Relaxed structures: BaMgSi

In BaMgSi, every Ba atom was replaced by Ca or Sr. Each began in the structure of BaMgSi, and the atoms and the lattice relaxed within its symmetry.

BaMgSi (P4/nmm), relaxed in PBEsol (VASP):
{"group": "P4/nmm", "origin": 2, "cell": {"a": 4.589, "c": 7.753}, "sites": [["Ba", "2c", 0.25, 0.25, 0.8413], ["Mg", "2b", 0.25, 0.75, 0.5], ["Si", "2c", 0.25, 0.25, 0.2932]]}

BaMgSi (P4/nmm), relaxed in WC (GPAW):
{"group": "P4/nmm", "origin": 2, "cell": {"a": 4.602, "c": 7.777}, "sites": [["Ba", "2c", 0.25, 0.25, 0.8416], ["Mg", "2b", 0.25, 0.75, 0.5], ["Si", "2c", 0.25, 0.25, 0.2939]]}

SrMgSi (P4/nmm), relaxed in WC (GPAW):
{"group": "P4/nmm", "origin": 2, "cell": {"a": 4.495, "c": 7.506}, "sites": [["Mg", "2b", 0.25, 0.75, 0.5], ["Si", "2c", 0.25, 0.25, 0.2804], ["Sr", "2c", 0.25, 0.25, 0.8414]]}

SrMgSi (P4/nmm), relaxed in r2SCAN (VASP):
{"group": "P4/nmm", "origin": 2, "cell": {"a": 4.533, "c": 7.535}, "sites": [["Mg", "2b", 0.25, 0.75, 0.5], ["Si", "2c", 0.25, 0.25, 0.2837], ["Sr", "2c", 0.25, 0.25, 0.84]]}

CaMgSi (P4/nmm), held on the lattice of BaMgSi, relaxed in PBEsol (VASP):
{"group": "P4/nmm", "origin": 2, "cell": {"a": 4.589, "c": 7.753}, "sites": [["Ca", "2c", 0.25, 0.25, 0.8405], ["Mg", "2b", 0.25, 0.75, 0.5], ["Si", "2c", 0.25, 0.25, 0.2744]]}
